InAl2 (P-3m1)

This crystal was derived from GaAl2 (P-3m1; itself made from Al by substitution) by replacing Ga by In.

How was it computed?
Structure relaxed by PBEsol in the program GPAW. Relaxed separately: the machine-learned potential PET-OMAD-S.

Computing times, on virtual CPUs of a shared server
Method | k-points | One run
PBEsol (GPAW) | 16×16×3 | 2.3 min on 2 CPUs
PET-OMAD-S | n/a | under 1 s on 1 CPU
One run is the wall time to compute the 6-atom cell from scratch, at fixed geometry with those k-points, plus any analysis of its bands, orbitals and charges, which differs between methods.

The density of states is a broadened average over interpolated bands, and can be 20% or more from the value at the Fermi level itself. A review of the runs doubts the density of states from PBEsol (GPAW), as the k-mesh, or the interpolation on it, may be too coarse.

What does the calculation predict?
Property | PBEsol | PET-OMAD-S
Formation energy (eV/atom) | 0.097 | 0.103
Volume per atom (Å³) | 19.57 | 19.60
Density of states at E_F (states/eV per atom) | 0.45 | n/a

It has no band gap in PBEsol.

What is known of its stability?
At 0 K, PET-OMAD-S finds it unstable against strain. In PBEsol it is unstable against its elements.

Where are the atoms?
The crystal is trigonal (P-3m1). Its primitive cell in fractional coordinates:
a, b, c = 3.034, 3.034, 14.735 Å; α, β, γ = 90°, 90°, 120°
Al 0.3333 0.6667 0.9257
Al 0.6667 0.3333 0.0743
Al 0 0 0.2234
Al 0 0 0.7766
In 0.3333 0.6667 0.3985
In 0.6667 0.3333 0.6015